Relaxed structures: W2MoO9

In W2MoO9, every W atom was replaced by Cr, Te or Re. Each began in the structure of W2MoO9, and the atoms and the lattice relaxed within its symmetry.

Cr2MoO9 (Cmmm), spin-polarized, unstable to distortion according to a learned potential, relaxed in PBE (VASP):
{"group": "Cmmm", "cell": {"a": 7.025, "b": 12.62, "c": 3.708}, "sites": [["Cr", "4e", 0.25, 0.25, 0], ["Mo", "2b", 0, 0.5, 0], ["O", "2c", 0, 0.5, 0.5], ["O", "4f", 0.25, 0.25, 0.5], ["O", "4i", 0, 0.2196, 0], ["O", "8p", 0.1851, 0.3893, 0]]}
